Relaxed structures: Al8C3Si3

In Al8C3Si3, every Si atom was replaced by Ge or Sn. Each began in the structure of Al8C3Si3, and the atoms and the lattice relaxed within its symmetry.

Al8C3Si3 (C2/m), unstable to distortion according to a learned potential, relaxed in PBEsol (GPAW):
{"group": "C2/m", "cell": {"a": 19.876, "b": 3.29, "c": 6.762, "beta": 100.79}, "sites": [["Al", "4i", 0.0404, 0.5, 0.869], ["Al", "4i", 0.0804, 0, 0.3074], ["Al", "4i", 0.198, 0.5, 0.5241], ["Al", "4i", 0.2083, 0, 0.0992], ["C", "2a", 0, 0, 0], ["C", "4i", 0.1858, 0, 0.3668], ["Si", "2d", 0, 0.5, 0.5], ["Si", "4i", 0.1593, 0.5, 0.8441]]}

Al8C3Ge3 (C2/m), unstable to distortion according to a learned potential, relaxed in PBEsol (GPAW):
{"group": "C2/m", "cell": {"a": 20.283, "b": 3.267, "c": 6.849, "beta": 101.66}, "sites": [["Al", "4i", 0.0373, 0.5, 0.8682], ["Al", "4i", 0.0846, 0, 0.2978], ["Al", "4i", 0.1989, 0.5, 0.5187], ["Al", "4i", 0.2092, 0, 0.0959], ["C", "2a", 0, 0, 0], ["C", "4i", 0.1892, 0, 0.3606], ["Ge", "2d", 0, 0.5, 0.5], ["Ge", "4i", 0.1549, 0.5, 0.8306]]}

Al8C3Sn3 (C2/m), unstable to distortion according to a learned potential, relaxed in PBEsol (GPAW):
{"group": "C2/m", "cell": {"a": 21.859, "b": 3.256, "c": 7.13, "beta": 106.35}, "sites": [["Al", "4i", 0.0389, 0.5, 0.897], ["Al", "4i", 0.0924, 0, 0.2659], ["Al", "4i", 0.2017, 0.5, 0.5045], ["Al", "4i", 0.2145, 0, 0.1044], ["C", "2a", 0, 0, 0], ["C", "4i", 0.1918, 0, 0.351], ["Sn", "2d", 0, 0.5, 0.5], ["Sn", "4i", 0.1486, 0.5, 0.8016]]}

Al8C3Ge3 (C2/m), held on the lattice of Al8C3Si3, relaxed in PBEsol (GPAW):
{"group": "C2/m", "cell": {"a": 19.937, "b": 3.273, "c": 6.773, "beta": 101.09}, "sites": [["Al", "4i", 0.0379, 0.5, 0.868], ["Al", "4i", 0.083, 0, 0.2975], ["Al", "4i", 0.1984, 0.5, 0.5184], ["Al", "4i", 0.2089, 0, 0.0957], ["C", "2a", 0, 0, 0], ["C", "4i", 0.1883, 0, 0.3619], ["Ge", "2d", 0, 0.5, 0.5], ["Ge", "4i", 0.1557, 0.5, 0.8328]]}
